Relaxed structures: Bi3SbSe3Te3

In Bi3SbSe3Te3, one Bi atom in 9 (site 1 of 3) was replaced by Ti, Sn or Pb. All runs used one cell of 30 atoms, in which the atoms and the lattice relaxed.

Bi3SbSe3Te3 (P1), relaxed in r2SCAN+D3(BJ):
30
Lattice="0.845 4.2404 -7.3044 -10.1933 -2.1186 -0.0011 -0.8495 8.4913 7.3099" pbc="T T T"
Bi -1.492 4.242 -5.177
Te -6.012 2.124 -4.545
Te -9.754 4.246 -3.67
Te -3.365 4.242 -2.805
Te -3.367 8.486 -2.803
Bi -7.97 2.125 -2.107
Bi -7.972 6.369 -2.105
Bi -1.717 2.12 -1.349
Bi -1.718 6.364 -1.347
Bi -1.72 10.608 -1.345
Se -6.568 0.001 -0.719
Se -6.57 4.245 -0.717
Se -6.571 8.489 -0.715
Se -10.155 2.126 -0.001
Se -10.156 6.37 0.001
Se -10.158 10.614 0.003
Se -3.672 2.124 0.777
Se -3.673 6.368 0.779
Se -3.675 10.612 0.781
Sb -8.352 0.003 1.339
Sb -8.354 4.247 1.34
Sb -8.355 8.491 1.342
Bi -2.338 4.245 2.129
Bi -2.34 8.489 2.131
Te -6.858 2.127 2.761
Te -6.86 6.371 2.763
Te -10.6 4.25 3.636
Te -10.602 8.494 3.638
Te -4.213 8.489 4.503
Bi -8.818 6.372 5.201

Bi3SbSe3Te3 (P1), relaxed in PBE+D3(BJ):
30
Lattice="0.8503 4.2365 -7.3024 -9.8544 -2.1165 0.0455 -0.8544 8.4818 7.307" pbc="T T T"
Se -8.962 2.121 -7.24
Bi -1.459 4.24 -5.185
Te -5.684 2.124 -4.497
Te -9.408 4.242 -3.628
Te -3.359 4.236 -2.806
Te -3.361 8.475 -2.805
Bi -7.613 2.121 -2.059
Bi -7.615 6.36 -2.058
Bi -1.712 2.119 -1.344
Bi -1.714 6.358 -1.342
Bi -1.715 10.598 -1.341
Se -6.213 0.001 -0.664
Se -6.215 4.24 -0.663
Se -6.216 8.479 -0.661
Se -9.813 2.124 0.064
Se -9.815 6.363 0.066
Se -3.68 2.123 0.766
Se -3.681 6.362 0.768
Se -3.683 10.601 0.769
Sb -8.067 0.002 1.381
Sb -8.069 4.241 1.382
Sb -8.07 8.481 1.384
Bi -2.31 4.242 2.119
Bi -2.312 8.482 2.12
Te -6.535 2.127 2.807
Te -6.537 6.366 2.808
Te -10.26 4.245 3.676
Te -10.261 8.484 3.677
Te -4.212 8.478 4.499
Bi -8.466 6.363 5.246

Ti substituting for Bi (site 1 of 3) in Bi3SbSe3Te3 (P1), 1 in 9, spin-polarized, relaxed in r2SCAN+D3(BJ):
30
Lattice="0.8256 4.2204 -7.2469 -10.1613 -2.1214 -0.0313 -0.8076 8.4275 7.2413" pbc="T T T"
Se 0.664 4.208 -7.04
Ti -1.221 4.221 -5.199
Te -5.979 2.095 -4.556
Te 0.355 2.195 -3.696
Te 0.377 6.24 -3.714
Te -3.152 4.205 -3.025
Te -3.408 8.435 -2.783
Bi -7.918 2.102 -2.129
Bi -7.96 6.302 -2.148
Bi -1.77 6.294 -1.381
Bi -1.785 2.107 -1.337
Bi -1.762 10.565 -1.3
Se -6.529 -0.022 -0.755
Se -6.536 4.205 -0.75
Se -6.575 8.425 -0.771
Se -10.105 2.116 -0.023
Se -10.113 6.311 -0.03
Se -3.695 6.313 0.748
Se -3.469 1.878 0.925
Se -3.468 10.78 0.932
Sb -8.308 0.001 1.317
Sb -8.383 4.169 1.267
Sb -8.37 8.418 1.312
Bi -2.342 4.187 2.116
Bi -2.328 8.456 2.098
Te -6.81 2.086 2.695
Te -6.83 6.322 2.716
Te -0.406 6.33 3.609
Te -4.217 8.44 4.458
Bi -8.725 6.318 5.056

Ti substituting for Bi (site 1 of 3) in Bi3SbSe3Te3 (P1), 1 in 9, spin-polarized, relaxed in PBE+D3(BJ):
30
Lattice="0.8386 4.2333 -7.2479 -9.793 -2.1291 0.0281 -0.8181 8.4453 7.2379" pbc="T T T"
Se 0.692 4.242 -7.026
Ti -1.205 4.238 -5.21
Te -5.637 2.097 -4.503
Te 0.335 2.229 -3.711
Te 0.375 6.231 -3.731
Te -3.108 4.213 -3.052
Te -3.364 8.467 -2.777
Bi -7.534 2.1 -2.072
Bi -7.578 6.308 -2.096
Bi -1.736 6.314 -1.368
Bi -1.754 2.114 -1.324
Bi -1.719 10.595 -1.301
Se -6.174 -0.034 -0.69
Se -6.156 4.21 -0.695
Se -6.215 8.453 -0.717
Se -9.752 2.105 0.043
Se -9.758 6.311 0.04
Se -3.678 6.324 0.741
Se -3.465 1.823 0.949
Se -3.441 10.87 0.95
Sb -8.039 4.185 1.319
Sb -8.004 0.005 1.372
Sb -8.049 8.429 1.362
Bi -2.3 4.194 2.097
Bi -2.297 8.474 2.084
Te -6.471 2.095 2.761
Te -6.498 6.331 2.767
Te -0.434 6.337 3.589
Te -4.195 8.448 4.456
Bi -8.398 6.338 5.126

Sn substituting for Bi (site 1 of 3) in Bi3SbSe3Te3 (P1), 1 in 9, relaxed in r2SCAN+D3(BJ):
30
Lattice="0.8442 4.2214 -7.2882 -10.1501 -2.12 -0.0036 -0.8343 8.456 7.297" pbc="T T T"
Se -9.285 2.105 -7.282
Sn -1.462 4.222 -5.167
Te -5.964 2.098 -4.529
Te -9.703 4.211 -3.664
Te -3.346 4.223 -2.851
Te -3.374 8.461 -2.793
Bi -7.918 2.102 -2.099
Bi -7.93 6.313 -2.115
Bi -1.741 6.322 -1.356
Bi -1.725 2.116 -1.35
Bi -1.71 10.576 -1.334
Se -6.528 -0.011 -0.707
Se -6.501 4.204 -0.719
Se -6.522 8.451 -0.688
Se -10.114 2.108 0.006
Se -10.101 6.33 0.005
Se -3.632 2.047 0.808
Se -3.674 6.338 0.773
Se -3.624 10.639 0.805
Sb -8.314 -0.009 1.342
Sb -8.297 4.225 1.335
Sb -8.3 8.44 1.332
Bi -2.334 4.206 2.123
Bi -2.326 8.474 2.12
Te -6.805 2.1 2.758
Te -6.804 6.336 2.752
Te -10.544 4.221 3.618
Te -10.556 8.457 3.628
Te -4.207 8.458 4.489
Bi -8.794 6.35 5.186

Sn substituting for Bi (site 1 of 3) in Bi3SbSe3Te3 (P1), 1 in 9, relaxed in PBE+D3(BJ):
30
Lattice="0.8398 4.2123 -7.2767 -9.8611 -2.118 0.0224 -0.8278 8.4412 7.2878" pbc="T T T"
Se -9.001 2.095 -7.223
Sn -1.451 4.21 -5.166
Te -5.687 2.096 -4.497
Te -9.413 4.198 -3.636
Te -3.357 4.212 -2.832
Te -3.377 8.443 -2.79
Bi -7.611 2.097 -2.072
Bi -7.617 6.298 -2.086
Bi -1.72 2.111 -1.338
Bi -1.732 6.312 -1.345
Bi -1.704 10.554 -1.327
Se -6.219 -0.014 -0.678
Se -6.177 4.195 -0.693
Se -6.212 8.43 -0.658
Se -9.822 2.107 0.048
Se -9.813 6.316 0.048
Se -3.654 2.057 0.792
Se -3.69 6.327 0.765
Se -3.644 10.602 0.788
Sb -8.068 -0.009 1.364
Sb -8.042 4.217 1.356
Sb -8.053 8.422 1.36
Bi -2.307 4.201 2.112
Bi -2.302 8.458 2.109
Te -6.518 2.099 2.779
Te -6.52 6.323 2.782
Te -10.242 4.21 3.629
Te -10.257 8.442 3.643
Te -4.206 8.443 4.485
Bi -8.482 6.333 5.211

Pb substituting for Bi (site 1 of 3) in Bi3SbSe3Te3 (P1), 1 in 9, relaxed in r2SCAN+D3(BJ):
30
Lattice="0.8321 4.229 -7.3047 -10.1186 -2.147 -0.0293 -0.7951 8.4874 7.3262" pbc="T T T"
Pb -1.505 4.224 -5.199
Te -5.927 2.081 -4.572
Te -9.641 4.217 -3.677
Te -3.357 8.478 -2.803
Te -3.414 4.251 -2.745
Bi -7.887 2.085 -2.135
Bi -7.883 6.321 -2.134
Bi -1.722 6.328 -1.357
Bi -1.772 2.149 -1.347
Bi -1.712 10.58 -1.325
Se -6.486 -0.031 -0.73
Se -6.479 4.203 -0.732
Se -6.473 8.432 -0.707
Se -10.067 2.09 -0.021
Se -10.045 6.346 0
Se -9.986 10.561 -0.026
Se -3.661 10.508 0.745
Se -3.687 2.215 0.761
Se -3.63 6.375 0.802
Sb -8.258 -0.034 1.314
Sb -8.231 4.23 1.335
Sb -8.247 8.454 1.321
Bi -2.309 4.227 2.118
Bi -2.298 8.501 2.131
Te -6.746 2.093 2.737
Te -6.728 6.327 2.726
Te -10.461 4.22 3.627
Te -10.451 8.447 3.651
Te -4.186 8.491 4.521
Bi -8.71 6.333 5.188

Pb substituting for Bi (site 1 of 3) in Bi3SbSe3Te3 (P1), 1 in 9, relaxed in PBE+D3(BJ):
30
Lattice="0.8322 4.22 -7.2809 -9.8596 -2.1367 0.0038 -0.8046 8.4743 7.3042" pbc="T T T"
Pb -1.496 4.215 -5.185
Te -5.671 2.085 -4.52
Te -9.384 4.212 -3.643
Te -3.369 8.461 -2.792
Te -3.419 4.239 -2.739
Bi -7.608 2.088 -2.096
Bi -7.615 6.316 -2.094
Bi -1.75 2.135 -1.334
Bi -1.716 6.324 -1.342
Bi -1.709 10.568 -1.313
Se -6.203 -0.025 -0.697
Se -6.2 4.209 -0.699
Se -6.195 8.422 -0.678
Se -9.806 2.095 0.033
Se -9.798 6.335 0.049
Se -9.751 10.555 0.025
Se -3.707 2.197 0.75
Se -3.688 10.5 0.74
Se -3.658 6.359 0.787
Sb -8.042 -0.024 1.344
Sb -8.023 4.226 1.359
Sb -8.028 8.446 1.353
Bi -2.294 4.221 2.11
Bi -2.288 8.486 2.122
Te -6.497 2.1 2.765
Te -6.484 6.326 2.762
Te -10.215 4.221 3.637
Te -10.198 8.439 3.662
Te -4.198 8.476 4.509
Bi -8.437 6.33 5.206
